Relaxed structures: CdSe

The crystal structure of CdSe was changed from wurtzite to zinc blende or rocksalt. The composition was held, and the atoms and the lattice relaxed within each structure's symmetry.

CdSe (Fm-3m), relaxed in PBE (CP2K):
{"group": "Fm-3m", "cell": {"a": 5.759}, "sites": [["Cd", "4a", 0, 0, 0], ["Se", "4b", 0, 0, 0.5]]}
